Relaxed structures: InTe

The outermost plane of In on both faces of a (001) film of InTe was replaced by Zn, Ga or Cd. The film has 6 atoms in its cell. They relaxed, at the in-plane lattice that an earlier step gave it.

A (001) film of InTe, about 9 Å thick, relaxed in PBE:
6
Lattice="4.4412 0 0 0 4.4412 0 0 0 19.2868" pbc="T T F"
Te 0 0 6.323
In 2.221 2.221 6.572
In 0 0 9.643
Te 2.221 2.221 9.643
In 2.221 2.221 12.714
Te 0 0 12.963

A (001) film of InTe, about 9 Å thick, with Zn for the outermost In, relaxed in PBE:
6
Lattice="4.4412 0 0 0 4.4412 0 0 0 19.6581" pbc="T T F"
Te 0 0 6.858
Zn 2.221 2.221 7.086
In 0 0 9.829
Te 2.221 2.221 9.829
Zn 2.221 2.221 12.572
Te 0 0 12.8

A (001) film of InTe, about 9 Å thick, with Ga for the outermost In, relaxed in PBE:
6
Lattice="4.4412 0 0 0 4.4412 0 0 0 19.6581" pbc="T T F"
Te 0 0 6.858
Ga 2.221 2.221 6.971
In 0 0 9.829
Te 2.221 2.221 9.829
Ga 2.221 2.221 12.687
Te 0 0 12.8

A (001) film of InTe, about 9 Å thick, with Cd for the outermost In, relaxed in PBE:
6
Lattice="4.4412 0 0 0 4.4412 0 0 0 19.6581" pbc="T T F"
Te 0 0 6.706
Cd 2.221 2.221 6.864
In 0 0 9.829
Te 2.221 2.221 9.829
Cd 2.221 2.221 12.794
Te 0 0 12.952
